Mo3PdPt2Si3 (P3m1)

Mo3PdPt2Si3 was derived from Mo3RuNi2Si3 (P3m1; itself made from NiSi2 by substitution) by replacing Ni by Pt, then replacing Ru by Pd.

VASP relaxed the cell in PBE, with PBE PAW potentials (Si, Mo_sv, Pd, Pt), a 450 eV cutoff, Gaussian smearing of 0.1 eV. A copy was also relaxed with the machine-learned potential PET-OMat-S.

Computing times, on virtual CPUs of a shared server
Method | k-points | One run
PBE (VASP) | 8×8×3 | 2 min on 1 CPU
PET-OMat-S | n/a | under 1 s on 1 CPU
One run is the wall time to compute the 9-atom cell from scratch, at fixed geometry with those k-points, plus any analysis of its bands, orbitals and charges, which differs between methods.

An atom moved by 1.1 Å as the cell relaxed, so its bonds may not be those that it was built with. A machine-learned potential finds that this structure, once disturbed, distorts and gains at least 246 meV per atom. The density of states is a broadened average over interpolated bands, and can be 20% or more from the value at the Fermi level itself.

The crystal is trigonal (P3m1). Its primitive cell in fractional coordinates:
a, b, c = 4.09, 4.09, 10.934 Å; α, β, γ = 90°, 90°, 120°
Si 0.3333 0.6667 0.5856
Si 0 0 0.2645
Si 0.3333 0.6667 0.0036
Pt 0 0 0.0473
Pt 0.6667 0.3333 0.6472
Mo 0.6667 0.3333 0.8952
Mo 0 0 0.7883
Mo 0.6667 0.3333 0.4166
Pd 0.3333 0.6667 0.3518

Property | Method and value
Formation energy (eV/atom) | PBE gives −0.016, PET-OMat-S gives −0.001
Volume per atom (Å³) | PBE gives 17.60, PET-OMat-S gives 17.53
Density of states at E_F (states/eV per atom) | PBE gives 0.56

It has no band gap in PBE.

At 0 K, PET-OMat-S finds almost no stiffness against one strain.